Orthorhombic Sc2ZrMg from first principles

This crystal was derived from Sc2ZrIn (Pmmm) by replacing In by Mg.

How was it computed?
We optimised the atoms and lattice with plane-wave PBEsol in our DFT code, keeping the symmetry. For comparison we relaxed it with the machine-learned potential PET-OMat-S.

Computing times, on virtual CPUs of a shared AMD EPYC server
Method | k-points | One run
PBEsol (our DFT code) | 12×9×6 | 23 s on 1 CPU
r2SCAN (our DFT code) | 12×9×6 | 30 s on 1 CPU
MS-B86bl (VASP) | 12×9×6 | not given
HSE06 (our DFT code) | 10×7×5 | 49 s on 2 CPUs
PET-OMat-S | n/a | under 1 s on 1 CPU
One run is the wall time to compute the 4-atom cell from scratch, at fixed geometry with those k-points, plus any analysis of its bands, orbitals and charges, which differs between methods.

The plasma energy is the unscreened one, from the bands' slopes on the Fermi surface, which was sampled on a fine grid of its own, and not on the k-mesh. It is not the plasmon's energy, which is shifted by transitions between bands. Among metals that have been measured, Drude fits to optical data mostly come within 10% of such values for simple and noble metals. They are up to about 40% lower for transition metals and their compounds, and lower still for strongly correlated ones. The mean over directions is a root mean square. The resistivity is only the part that phonons cause in a perfect, ordered crystal, by the Boltzmann equation with harmonic phonons and no thermal expansion. In tests, half of 74 compounds measured 1.1 to 2 times r2SCAN's value, or 1.2 to 2.1 times PBEsol's, in part from their defects. A quarter measured more, carbides often several times as much, and a few about a third less than was computed. With a mean free path under about 3 nm a real metal's resistivity begins to saturate. That is left out, and may be why PBEsol puts titanium's and vanadium's about 25% high. The mean over directions is the inverse of the mean conductivity, and is near a polycrystal's value.

Where are the atoms?
data_Sc2ZrMg
_symmetry_space_group_name_H-M 'Pmmm'
_symmetry_Int_Tables_number 47
_cell_length_a 3.184
_cell_length_b 4.431
_cell_length_c 6.459
_cell_angle_alpha 90
_cell_angle_beta 90
_cell_angle_gamma 90
loop_
_atom_site_label
_atom_site_fract_x
_atom_site_fract_y
_atom_site_fract_z
Sc1 0 0 0.238
Zr1 0.5 0.5 0
Mg1 0.5 0.5 0.5

What is known of its stability?
At 0 K, PBEsol finds no imaginary vibration in a supercell of 96 atoms, though PET-OMat-S finds a vibration that is very soft or unstable. In PBEsol it is unstable against its elements.

What does the calculation predict?
Formation energy (eV/atom): PBEsol gives 0.027, PET-OMat-S gives 0.023
Volume per atom (Å³): PBEsol gives 22.79, PET-OMat-S gives 23.68
Resistivity from phonons at 300 K (mean over directions), in μΩ cm: PBEsol gives 78.8
Drude plasma energy (mean over directions), in eV: PBEsol gives 3.65

It has no band gap in PBEsol, and the states at the Fermi level are mainly Sc d and Zr d. It has none in HSE06 either.